Relaxed structures: PbSnSSe

In PbSnSSe, one Se atom in 8 was replaced by Cl, Sb or Bi. All runs used one cell of 32 atoms, in which the atoms and the lattice relaxed.

Cl substituting for Se in PbSnSSe (Pmm2), 1 in 8, relaxed in PBE (VASP):
{"group": "Fmm2", "cell": {"a": 12.131, "b": 16.985, "c": 17.635}, "sites": [["Cl", "4a", 0, 0, 0.3138], ["Pb", "8c", 0, 0.1255, 0.6884], ["Pb", "8c", 0, 0.1258, 0.9385], ["Pb", "8c", 0, 0.1274, 0.4415], ["Pb", "8c", 0, 0.1277, 0.1844], ["S", "16e", 0.2496, 0.1233, 0.9247], ["S", "16e", 0.2498, 0.1266, 0.1747], ["Se", "4a", 0, 0, 0.0628], ["Se", "4a", 0, 0, 0.5635], ["Se", "4a", 0, 0, 0.8132], ["Se", "8c", 0, 0.2488, 0.3132], ["Se", "8c", 0, 0.25, 0.0633], ["Sn", "8b", 0.25, 0.25, 0.0742], ["Sn", "8b", 0.25, 0.25, 0.3225], ["Sn", "8d", 0.2409, 0, 0.8253], ["Sn", "8d", 0.2499, 0, 0.5733]]}

Sb substituting for Se in PbSnSSe (Pmm2), 1 in 8, relaxed in PBE (VASP):
{"group": "Fmm2", "cell": {"a": 11.991, "b": 17.079, "c": 17.871}, "sites": [["Pb", "8c", 0, 0.124, 0.44], ["Pb", "8c", 0, 0.1263, 0.689], ["Pb", "8c", 0, 0.1267, 0.9426], ["Pb", "8c", 0, 0.1289, 0.1879], ["S", "16e", 0.249, 0.1247, 0.9236], ["S", "16e", 0.2497, 0.1269, 0.6721], ["Sb", "4a", 0, 0, 0.307], ["Se", "4a", 0, 0, 0.0615], ["Se", "4a", 0, 0, 0.5624], ["Se", "4a", 0, 0, 0.8102], ["Se", "8c", 0, 0.2486, 0.8122], ["Se", "8c", 0, 0.2486, 0.5593], ["Sn", "8b", 0.25, 0.25, 0.0733], ["Sn", "8b", 0.25, 0.25, 0.325], ["Sn", "8d", 0.2477, 0, 0.8312], ["Sn", "8d", 0.2494, 0, 0.0775]]}

Bi substituting for Se in PbSnSSe (Pmm2), 1 in 8, relaxed in PBE (VASP):
{"group": "Fmm2", "cell": {"a": 12.01, "b": 17.11, "c": 17.935}, "sites": [["Bi", "4a", 0, 0, 0.3053], ["Pb", "8c", 0, 0.1239, 0.4411], ["Pb", "8c", 0, 0.1262, 0.6893], ["Pb", "8c", 0, 0.127, 0.9429], ["Pb", "8c", 0, 0.1316, 0.186], ["S", "16e", 0.2484, 0.1251, 0.9241], ["S", "16e", 0.2496, 0.1274, 0.6713], ["Se", "4a", 0, 0, 0.0612], ["Se", "4a", 0, 0, 0.5623], ["Se", "4a", 0, 0, 0.8109], ["Se", "8c", 0, 0.2481, 0.559], ["Se", "8c", 0, 0.2482, 0.8119], ["Sn", "8b", 0.25, 0.25, 0.0728], ["Sn", "8b", 0.25, 0.25, 0.3256], ["Sn", "8d", 0.2447, 0, 0.8327], ["Sn", "8d", 0.249, 0, 0.0779]]}
